Relaxed structures: Sr3As4

In Sr3As4, every As atom was replaced by P or Bi. Each began in the structure of Sr3As4, and the atoms and the lattice relaxed within its symmetry.

Sr3P4 (Fdd2), relaxed in PBEsol (VASP):
{"group": "Fdd2", "cell": {"a": 14.139, "b": 17.201, "c": 5.79}, "sites": [["P", "16b", 0.0814, 0.001, 0.7368], ["P", "16b", 0.0905, 0.328, 0.7436], ["Sr", "8a", 0, 0, 0.24], ["Sr", "16b", 0.0021, 0.3319, 0.2342]]}

Sr3P4 (Fdd2), held on the lattice of Sr3As4, relaxed in PBEsol (VASP):
{"group": "Fdd2", "cell": {"a": 14.728, "b": 17.783, "c": 5.939}, "sites": [["P", "16b", 0.0789, 0.0004, 0.7383], ["P", "16b", 0.0938, 0.3246, 0.7479], ["Sr", "8a", 0, 0, 0.2443], ["Sr", "16b", 0.0006, 0.3324, 0.2262]]}
